Relaxed structures: Ga2TeS

Hydrostatic pressure was applied to Ga2TeS. The atoms and the lattice relaxed at each pressure.

Ga2TeS (P63mc), relaxed in vdW-DF3-opt1 (Quantum ESPRESSO):
{"group": "P6_3mc", "cell": {"a": 3.848, "c": 16.046}, "sites": [["Ga", "2b", "1/3", "2/3", 0.1683], ["Ga", "2b", "1/3", "2/3", 0.3197], ["S", "2b", "1/3", "2/3", 0.6076], ["Te", "2b", "1/3", "2/3", 0.9043]]}

Ga2TeS (P63mc), at 1 GPa, relaxed in HSE06+D3 (VASP):
{"group": "P6_3mc", "cell": {"a": 3.82, "c": 16.147}, "sites": [["Ga", "2b", "1/3", "2/3", 0.1683], ["Ga", "2b", "1/3", "2/3", 0.3193], ["S", "2b", "1/3", "2/3", 0.6089], ["Te", "2b", "1/3", "2/3", 0.9035]]}

Ga2TeS (P63mc), at 1 GPa, relaxed in rVV10 (our DFT code):
{"group": "P6_3mc", "cell": {"a": 3.901, "c": 15.902}, "sites": [["Ga", "2b", "1/3", "2/3", 0.1663], ["Ga", "2b", "1/3", "2/3", 0.3212], ["S", "2b", "1/3", "2/3", 0.6049], ["Te", "2b", "1/3", "2/3", 0.9076]]}

Ga2TeS (P63mc), at 1 GPa, relaxed in r2SCAN+D3(BJ) (our DFT code):
{"group": "P6_3mc", "cell": {"a": 3.817, "c": 15.897}, "sites": [["Ga", "2b", "1/3", "2/3", 0.1678], ["Ga", "2b", "1/3", "2/3", 0.3198], ["S", "2b", "1/3", "2/3", 0.6075], ["Te", "2b", "1/3", "2/3", 0.9049]]}

Ga2TeS (P63mc), at 1 GPa, relaxed in LDA (GPAW):
{"group": "P6_3mc", "cell": {"a": 3.78, "c": 15.537}, "sites": [["Ga", "2b", "1/3", "2/3", 0.1667], ["Ga", "2b", "1/3", "2/3", 0.3212], ["S", "2b", "1/3", "2/3", 0.6033], ["Te", "2b", "1/3", "2/3", 0.9087]]}

Ga2TeS (P63mc), at 2 GPa, relaxed in HSE06+D3 (VASP):
{"group": "P6_3mc", "cell": {"a": 3.798, "c": 15.854}, "sites": [["Ga", "2b", "1/3", "2/3", 0.1671], ["Ga", "2b", "1/3", "2/3", 0.3203], ["S", "2b", "1/3", "2/3", 0.6064], ["Te", "2b", "1/3", "2/3", 0.9063]]}

Ga2TeS (P63mc), at 2 GPa, relaxed in rVV10 (our DFT code):
{"group": "P6_3mc", "cell": {"a": 3.875, "c": 15.715}, "sites": [["Ga", "2b", "1/3", "2/3", 0.1657], ["Ga", "2b", "1/3", "2/3", 0.3216], ["S", "2b", "1/3", "2/3", 0.6033], ["Te", "2b", "1/3", "2/3", 0.9094]]}

Ga2TeS (P63mc), at 2 GPa, relaxed in r2SCAN+D3(BJ) (our DFT code):
{"group": "P6_3mc", "cell": {"a": 3.795, "c": 15.68}, "sites": [["Ga", "2b", "1/3", "2/3", 0.167], ["Ga", "2b", "1/3", "2/3", 0.3204], ["S", "2b", "1/3", "2/3", 0.6056], ["Te", "2b", "1/3", "2/3", 0.907]]}

Ga2TeS (P63mc), at 2 GPa, relaxed in LDA (GPAW):
{"group": "P6_3mc", "cell": {"a": 3.759, "c": 15.356}, "sites": [["Ga", "2b", "1/3", "2/3", 0.1661], ["Ga", "2b", "1/3", "2/3", 0.3217], ["S", "2b", "1/3", "2/3", 0.6016], ["Te", "2b", "1/3", "2/3", 0.9106]]}

Ga2TeS (P63mc), at 3 GPa, relaxed in HSE06+D3 (VASP):
{"group": "P6_3mc", "cell": {"a": 3.778, "c": 15.642}, "sites": [["Ga", "2b", "1/3", "2/3", 0.1663], ["Ga", "2b", "1/3", "2/3", 0.3209], ["S", "2b", "1/3", "2/3", 0.6046], ["Te", "2b", "1/3", "2/3", 0.9083]]}

Ga2TeS (P63mc), at 3 GPa, relaxed in rVV10 (our DFT code):
{"group": "P6_3mc", "cell": {"a": 3.85, "c": 15.569}, "sites": [["Ga", "2b", "1/3", "2/3", 0.1653], ["Ga", "2b", "1/3", "2/3", 0.3219], ["S", "2b", "1/3", "2/3", 0.602], ["Te", "2b", "1/3", "2/3", 0.9107]]}

Ga2TeS (P63mc), at 3 GPa, relaxed in r2SCAN+D3(BJ) (our DFT code):
{"group": "P6_3mc", "cell": {"a": 3.775, "c": 15.514}, "sites": [["Ga", "2b", "1/3", "2/3", 0.1664], ["Ga", "2b", "1/3", "2/3", 0.3208], ["S", "2b", "1/3", "2/3", 0.6042], ["Te", "2b", "1/3", "2/3", 0.9085]]}

Ga2TeS (P63mc), at 3 GPa, relaxed in LDA (GPAW):
{"group": "P6_3mc", "cell": {"a": 3.738, "c": 15.22}, "sites": [["Ga", "2b", "1/3", "2/3", 0.1657], ["Ga", "2b", "1/3", "2/3", 0.3221], ["S", "2b", "1/3", "2/3", 0.6002], ["Te", "2b", "1/3", "2/3", 0.9121]]}

Ga2TeS (P63mc), at 4 GPa, relaxed in HSE06+D3 (VASP):
{"group": "P6_3mc", "cell": {"a": 3.753, "c": 15.421}, "sites": [["Ga", "2b", "1/3", "2/3", 0.1654], ["Ga", "2b", "1/3", "2/3", 0.3215], ["S", "2b", "1/3", "2/3", 0.6026], ["Te", "2b", "1/3", "2/3", 0.9104]]}

Ga2TeS (P63mc), at 4 GPa, relaxed in rVV10 (our DFT code):
{"group": "P6_3mc", "cell": {"a": 3.827, "c": 15.45}, "sites": [["Ga", "2b", "1/3", "2/3", 0.1651], ["Ga", "2b", "1/3", "2/3", 0.3221], ["S", "2b", "1/3", "2/3", 0.6009], ["Te", "2b", "1/3", "2/3", 0.9119]]}

Ga2TeS (P63mc), at 4 GPa, relaxed in r2SCAN+D3(BJ) (our DFT code):
{"group": "P6_3mc", "cell": {"a": 3.756, "c": 15.381}, "sites": [["Ga", "2b", "1/3", "2/3", 0.166], ["Ga", "2b", "1/3", "2/3", 0.3211], ["S", "2b", "1/3", "2/3", 0.603], ["Te", "2b", "1/3", "2/3", 0.9098]]}

Ga2TeS (P63mc), at 4 GPa, relaxed in LDA (GPAW):
{"group": "P6_3mc", "cell": {"a": 3.719, "c": 15.108}, "sites": [["Ga", "2b", "1/3", "2/3", 0.1653], ["Ga", "2b", "1/3", "2/3", 0.3223], ["S", "2b", "1/3", "2/3", 0.599], ["Te", "2b", "1/3", "2/3", 0.9133]]}

Ga2TeS (P63mc), at 4 GPa, relaxed in vdW-DF3-opt1 (Quantum ESPRESSO):
{"group": "P6_3mc", "cell": {"a": 3.757, "c": 15.272}, "sites": [["Ga", "2b", "1/3", "2/3", 0.1656], ["Ga", "2b", "1/3", "2/3", 0.3218], ["S", "2b", "1/3", "2/3", 0.6006], ["Te", "2b", "1/3", "2/3", 0.9119]]}
